Relaxed structures: MgLa2Zn

In MgLa2Zn, one La atom in 16 was replaced by Y, Zr or Hf. All runs used one cell of 32 atoms, in which the atoms and the lattice relaxed.

MgLa2Zn (P4/mmm), relaxed in r2SCAN:
{"group": "P4/mmm", "cell": {"a": 3.833, "c": 7.852}, "sites": [["La", "2g", 0, 0, 0.2772], ["Mg", "1c", 0.5, 0.5, 0], ["Zn", "1d", 0.5, 0.5, 0.5]]}

MgLa2Zn (P4/mmm), relaxed in r2SCAN+D3(BJ)-ATM:
{"group": "P4/mmm", "cell": {"a": 3.819, "c": 7.757}, "sites": [["La", "2g", 0, 0, 0.2772], ["Mg", "1c", 0.5, 0.5, 0], ["Zn", "1d", 0.5, 0.5, 0.5]]}

MgLa2Zn (P4/mmm), relaxed in HSE06:
{"group": "P4/mmm", "cell": {"a": 3.842, "c": 7.901}, "sites": [["La", "2g", 0, 0, 0.2747], ["Mg", "1c", 0.5, 0.5, 0], ["Zn", "1d", 0.5, 0.5, 0.5]]}

MgLa2Zn (P4/mmm), relaxed in HSE12s:
{"group": "P4/mmm", "cell": {"a": 3.86, "c": 7.908}, "sites": [["La", "2g", 0, 0, 0.2728], ["Mg", "1c", 0.5, 0.5, 0], ["Zn", "1d", 0.5, 0.5, 0.5]]}

Y substituting for La in MgLa2Zn (P4/mmm), 1 in 16, relaxed in r2SCAN:
{"group": "I4mm", "cell": {"a": 10.801, "c": 15.673}, "sites": [["La", "2a", 0, 0, 0.3656], ["La", "2a", 0, 0, 0.6354], ["La", "2a", 0, 0, 0.8674], ["La", "4b", 0, 0.5, 0.143], ["La", "4b", 0, 0.5, 0.3567], ["La", "8c", 0.2493, 0.2493, 0.1385], ["La", "8c", 0.2499, 0.2499, 0.3614], ["Mg", "8d", 0, 0.2527, 0.0021], ["Mg", "8d", 0, 0.257, 0.5007], ["Y", "2a", 0, 0, 0.1345], ["Zn", "8d", 0, 0.2383, 0.2465], ["Zn", "8d", 0, 0.2442, 0.7502]]}

Y substituting for La in MgLa2Zn (P4/mmm), 1 in 16, relaxed in PBEsol:
{"group": "I4mm", "cell": {"a": 10.627, "c": 15.384}, "sites": [["La", "2a", 0, 0, 0.3664], ["La", "2a", 0, 0, 0.6347], ["La", "2a", 0, 0, 0.8674], ["La", "4b", 0, 0.5, 0.1419], ["La", "4b", 0, 0.5, 0.3578], ["La", "8c", 0.2496, 0.2496, 0.1377], ["La", "8c", 0.2497, 0.2497, 0.3621], ["Mg", "8d", 0, 0.2521, 0.0019], ["Mg", "8d", 0, 0.2561, 0.5005], ["Y", "2a", 0, 0, 0.1346], ["Zn", "8d", 0, 0.2394, 0.2467], ["Zn", "8d", 0, 0.2447, 0.7504]]}

Y substituting for La in MgLa2Zn (P4/mmm), 1 in 16, relaxed in HSE06:
{"group": "I4mm", "cell": {"a": 10.838, "c": 15.751}, "sites": [["La", "2a", 0, 0, 0.364], ["La", "2a", 0, 0, 0.6362], ["La", "2a", 0, 0, 0.8669], ["La", "4b", 0, 0.5, 0.1392], ["La", "4b", 0, 0.5, 0.3599], ["La", "8c", 0.2483, 0.2483, 0.1373], ["La", "8c", 0.2496, 0.2496, 0.8629], ["Mg", "8d", 0, 0.2502, 0.0018], ["Mg", "8d", 0, 0.2532, 0.5007], ["Y", "2a", 0, 0, 0.1353], ["Zn", "8d", 0, 0.2419, 0.2474], ["Zn", "8d", 0, 0.2465, 0.7497]]}

Y substituting for La in MgLa2Zn (P4/mmm), 1 in 16, relaxed in HSE12s:
{"group": "I4mm", "cell": {"a": 10.884, "c": 15.776}, "sites": [["La", "2a", 0, 0, 0.3643], ["La", "2a", 0, 0, 0.6356], ["La", "2a", 0, 0, 0.8676], ["La", "4b", 0, 0.5, 0.1378], ["La", "4b", 0, 0.5, 0.3613], ["La", "8c", 0.248, 0.248, 0.1363], ["La", "8c", 0.2496, 0.2496, 0.8639], ["Mg", "8d", 0, 0.2496, 0.0018], ["Mg", "8d", 0, 0.2525, 0.5008], ["Y", "2a", 0, 0, 0.1347], ["Zn", "8d", 0, 0.2424, 0.2475], ["Zn", "8d", 0, 0.2469, 0.7496]]}

Zr substituting for La in MgLa2Zn (P4/mmm), 1 in 16, relaxed in r2SCAN:
{"group": "I4mm", "cell": {"a": 10.736, "c": 15.632}, "sites": [["La", "2a", 0, 0, 0.3691], ["La", "2a", 0, 0, 0.6362], ["La", "2a", 0, 0, 0.8675], ["La", "4b", 0, 0.5, 0.1436], ["La", "4b", 0, 0.5, 0.3579], ["La", "8c", 0.2481, 0.2481, 0.3613], ["La", "8c", 0.2497, 0.2497, 0.637], ["Mg", "8d", 0, 0.2413, 0.0063], ["Mg", "8d", 0, 0.2565, 0.5015], ["Zn", "8d", 0, 0.2289, 0.2398], ["Zn", "8d", 0, 0.245, 0.751], ["Zr", "2a", 0, 0, 0.1372]]}

Zr substituting for La in MgLa2Zn (P4/mmm), 1 in 16, relaxed in PBEsol:
{"group": "I4mm", "cell": {"a": 10.562, "c": 15.346}, "sites": [["La", "2a", 0, 0, 0.369], ["La", "2a", 0, 0, 0.6348], ["La", "2a", 0, 0, 0.8684], ["La", "4b", 0, 0.5, 0.1427], ["La", "4b", 0, 0.5, 0.3582], ["La", "8c", 0.2482, 0.2482, 0.362], ["La", "8c", 0.25, 0.25, 0.6367], ["Mg", "8d", 0, 0.2432, 0.0056], ["Mg", "8d", 0, 0.2567, 0.5012], ["Zn", "8d", 0, 0.2306, 0.241], ["Zn", "8d", 0, 0.2445, 0.7509], ["Zr", "2a", 0, 0, 0.1363]]}

Zr substituting for La in MgLa2Zn (P4/mmm), 1 in 16, relaxed in HSE06:
{"group": "I4mm", "cell": {"a": 10.778, "c": 15.691}, "sites": [["La", "2a", 0, 0, 0.3669], ["La", "2a", 0, 0, 0.6363], ["La", "2a", 0, 0, 0.867], ["La", "4b", 0, 0.5, 0.1394], ["La", "4b", 0, 0.5, 0.3606], ["La", "8c", 0.2489, 0.2489, 0.1359], ["La", "8c", 0.2491, 0.2491, 0.3629], ["Mg", "8d", 0, 0.2381, 0.0062], ["Mg", "8d", 0, 0.2525, 0.5015], ["Zn", "8d", 0, 0.2337, 0.2415], ["Zn", "8d", 0, 0.2469, 0.7495], ["Zr", "2a", 0, 0, 0.1396]]}

Zr substituting for La in MgLa2Zn (P4/mmm), 1 in 16, relaxed in HSE12s:
{"group": "I4mm", "cell": {"a": 10.825, "c": 15.705}, "sites": [["La", "2a", 0, 0, 0.3668], ["La", "2a", 0, 0, 0.6359], ["La", "2a", 0, 0, 0.8676], ["La", "4b", 0, 0.5, 0.1377], ["La", "4b", 0, 0.5, 0.3623], ["La", "8c", 0.2486, 0.2486, 0.1351], ["La", "8c", 0.2493, 0.2493, 0.364], ["Mg", "8d", 0, 0.2374, 0.0063], ["Mg", "8d", 0, 0.2514, 0.5015], ["Zn", "8d", 0, 0.234, 0.2415], ["Zn", "8d", 0, 0.2476, 0.7494], ["Zr", "2a", 0, 0, 0.1383]]}

Hf substituting for La in MgLa2Zn (P4/mmm), 1 in 16, relaxed in r2SCAN:
{"group": "I4mm", "cell": {"a": 10.715, "c": 15.65}, "sites": [["Hf", "2a", 0, 0, 0.1351], ["La", "2a", 0, 0, 0.3704], ["La", "2a", 0, 0, 0.6348], ["La", "2a", 0, 0, 0.8697], ["La", "4b", 0, 0.5, 0.1457], ["La", "4b", 0, 0.5, 0.3563], ["La", "8c", 0.2481, 0.2481, 0.3613], ["La", "8c", 0.2498, 0.2498, 0.1371], ["Mg", "8d", 0, 0.243, 0.0067], ["Mg", "8d", 0, 0.2593, 0.5019], ["Zn", "8d", 0, 0.2234, 0.2382], ["Zn", "8d", 0, 0.2426, 0.7512]]}

Hf substituting for La in MgLa2Zn (P4/mmm), 1 in 16, relaxed in PBEsol:
{"group": "I4mm", "cell": {"a": 10.551, "c": 15.352}, "sites": [["Hf", "2a", 0, 0, 0.1356], ["La", "2a", 0, 0, 0.3696], ["La", "2a", 0, 0, 0.6341], ["La", "2a", 0, 0, 0.8698], ["La", "4b", 0, 0.5, 0.1439], ["La", "4b", 0, 0.5, 0.3572], ["La", "8c", 0.2484, 0.2484, 0.3621], ["La", "8c", 0.2494, 0.2494, 0.1367], ["Mg", "8d", 0, 0.244, 0.0059], ["Mg", "8d", 0, 0.258, 0.5015], ["Zn", "8d", 0, 0.2274, 0.2401], ["Zn", "8d", 0, 0.2431, 0.7509]]}

Hf substituting for La in MgLa2Zn (P4/mmm), 1 in 16, relaxed in r2SCAN+D3(BJ)-ATM:
{"group": "I4mm", "cell": {"a": 10.656, "c": 15.516}, "sites": [["Hf", "2a", 0, 0, 0.1333], ["La", "2a", 0, 0, 0.3717], ["La", "2a", 0, 0, 0.6337], ["La", "2a", 0, 0, 0.871], ["La", "4b", 0, 0.5, 0.1466], ["La", "4b", 0, 0.5, 0.3557], ["La", "8c", 0.2477, 0.2477, 0.3613], ["La", "8c", 0.2498, 0.2498, 0.6369], ["Mg", "8d", 0, 0.2447, 0.0065], ["Mg", "8d", 0, 0.2608, 0.5019], ["Zn", "8d", 0, 0.2224, 0.2381], ["Zn", "8d", 0, 0.2415, 0.7517]]}

Hf substituting for La in MgLa2Zn (P4/mmm), 1 in 16, relaxed in HSE06:
{"group": "I4mm", "cell": {"a": 10.763, "c": 15.71}, "sites": [["Hf", "2a", 0, 0, 0.139], ["La", "2a", 0, 0, 0.3669], ["La", "2a", 0, 0, 0.6356], ["La", "2a", 0, 0, 0.868], ["La", "4b", 0, 0.5, 0.1402], ["La", "4b", 0, 0.5, 0.3595], ["La", "8c", 0.2479, 0.2479, 0.1361], ["La", "8c", 0.2496, 0.2496, 0.3631], ["Mg", "8d", 0, 0.2391, 0.0063], ["Mg", "8d", 0, 0.2536, 0.5017], ["Zn", "8d", 0, 0.2311, 0.2412], ["Zn", "8d", 0, 0.2457, 0.7494]]}

Hf substituting for La in MgLa2Zn (P4/mmm), 1 in 16, relaxed in HSE12s:
{"group": "I4mm", "cell": {"a": 10.815, "c": 15.716}, "sites": [["Hf", "2a", 0, 0, 0.1378], ["La", "2a", 0, 0, 0.3666], ["La", "2a", 0, 0, 0.6354], ["La", "2a", 0, 0, 0.8686], ["La", "4b", 0, 0.5, 0.1383], ["La", "4b", 0, 0.5, 0.3614], ["La", "8c", 0.2476, 0.2476, 0.1352], ["La", "8c", 0.2497, 0.2497, 0.3642], ["Mg", "8d", 0, 0.2383, 0.0064], ["Mg", "8d", 0, 0.2521, 0.5017], ["Zn", "8d", 0, 0.232, 0.2412], ["Zn", "8d", 0, 0.2465, 0.7493]]}
